Relaxed structures: Ta2Nb2CN3

One point defect at a time was put into Ta2Nb2CN3: Ta vacancy (next to 6 N); Ta vacancy (next to 3 C and 3 N). The perfect cell has 32 atoms. Its lattice was held, and the atoms relaxed.

Ta2Nb2CN3 (P3m1), relaxed in r2SCAN (VASP):
{"group": "P3m1", "cell": {"a": 2.972, "c": 11.495}, "sites": [["C", "1b", "1/3", "2/3", 0.2506], ["N", "1b", "1/3", "2/3", 0.5022], ["N", "1b", "1/3", "2/3", 0.7509], ["N", "1b", "1/3", "2/3", 0.9961], ["Nb", "1c", "2/3", "1/3", 0.1265], ["Nb", "1c", "2/3", "1/3", 0.6251], ["Ta", "1c", "2/3", "1/3", 0.3735], ["Ta", "1c", "2/3", "1/3", 0.8751]]}

A neutral Ta vacancy (next to 6 N) in Ta2Nb2CN3 (P3m1), 32-atom cell, relaxed in r2SCAN (VASP):
{"group": "P3m1", "cell": {"a": 5.944, "c": 11.495}, "sites": [["C", "1b", "1/3", "2/3", 0.7482], ["C", "3d", 0.3304, 0.1652, 0.7517], ["N", "1b", "1/3", "2/3", 0.0095], ["N", "1b", "1/3", "2/3", 0.2433], ["N", "1b", "1/3", "2/3", 0.4984], ["N", "3d", 0.3308, 0.1654, 0.4955], ["N", "3d", 0.3544, 0.1772, 0.0034], ["N", "3d", 0.3545, 0.1772, 0.2507], ["Nb", "1a", 0, 0, 0.3618], ["Nb", "1a", 0, 0, 0.8866], ["Nb", "3d", 0.5009, 0.0018, 0.8743], ["Nb", "3d", 0.5018, 0.0035, 0.374], ["Ta", "1a", 0, 0, 0.6266], ["Ta", "3d", 0.0009, 0.5005, 0.6265], ["Ta", "3d", 0.509, 0.018, 0.1243]]}

A neutral Ta vacancy (next to 6 N) in Ta2Nb2CN3 (P3m1), 32-atom cell, relaxed in PBE (VASP):
{"group": "P3m1", "cell": {"a": 5.961, "c": 11.527}, "sites": [["C", "1c", "2/3", "1/3", 0.7485], ["C", "3d", 0.1682, 0.3364, 0.752], ["N", "1c", "2/3", "1/3", 0.0085], ["N", "1c", "2/3", "1/3", 0.2442], ["N", "1c", "2/3", "1/3", 0.4984], ["N", "3d", 0.1561, 0.3123, 0.0025], ["N", "3d", 0.1563, 0.3126, 0.2513], ["N", "3d", 0.168, 0.336, 0.4954], ["Nb", "1b", "1/3", "2/3", 0.362], ["Nb", "1b", "1/3", "2/3", 0.8866], ["Nb", "3d", 0.3298, 0.1649, 0.3739], ["Nb", "3d", 0.3314, 0.1657, 0.8745], ["Ta", "1b", "1/3", "2/3", 0.6265], ["Ta", "3d", 0.3166, 0.1583, 0.1243], ["Ta", "3d", 0.3342, 0.1671, 0.6263]]}

A neutral Ta vacancy (next to 3 C and 3 N) in Ta2Nb2CN3 (P3m1), 32-atom cell, relaxed in r2SCAN (VASP):
{"group": "P3m1", "cell": {"a": 5.944, "c": 11.495}, "sites": [["C", "1b", "1/3", "2/3", 0.7443], ["C", "3d", 0.3576, 0.1788, 0.7526], ["N", "1b", "1/3", "2/3", 0.0063], ["N", "1b", "1/3", "2/3", 0.2477], ["N", "1b", "1/3", "2/3", 0.5011], ["N", "3d", 0.3316, 0.1658, 0.2503], ["N", "3d", 0.3317, 0.1659, 0.002], ["N", "3d", 0.3529, 0.1765, 0.4957], ["Nb", "1a", 0, 0, 0.3857], ["Nb", "1a", 0, 0, 0.8613], ["Nb", "3d", 0.003, 0.5015, 0.8727], ["Nb", "3d", 0.501, 0.002, 0.3758], ["Ta", "1a", 0, 0, 0.1247], ["Ta", "3d", 0.0004, 0.5002, 0.1253], ["Ta", "3d", 0.5079, 0.0158, 0.6264]]}

A neutral Ta vacancy (next to 3 C and 3 N) in Ta2Nb2CN3 (P3m1), 32-atom cell, relaxed in PBE (VASP):
{"group": "P3m1", "cell": {"a": 5.961, "c": 11.527}, "sites": [["C", "1c", "2/3", "1/3", 0.7451], ["C", "3d", 0.1544, 0.3087, 0.7527], ["N", "1c", "2/3", "1/3", 0.0061], ["N", "1c", "2/3", "1/3", 0.2478], ["N", "1c", "2/3", "1/3", 0.5006], ["N", "3d", 0.1569, 0.3138, 0.4952], ["N", "3d", 0.1676, 0.3352, 0.2505], ["N", "3d", 0.1676, 0.3353, 0.0018], ["Nb", "1b", "1/3", "2/3", 0.3855], ["Nb", "1b", "1/3", "2/3", 0.8616], ["Nb", "3d", 0.3312, 0.1656, 0.3758], ["Nb", "3d", 0.3357, 0.1678, 0.8729], ["Ta", "1b", "1/3", "2/3", 0.1247], ["Ta", "3d", 0.3185, 0.1592, 0.6265], ["Ta", "3d", 0.3337, 0.1669, 0.1253]]}
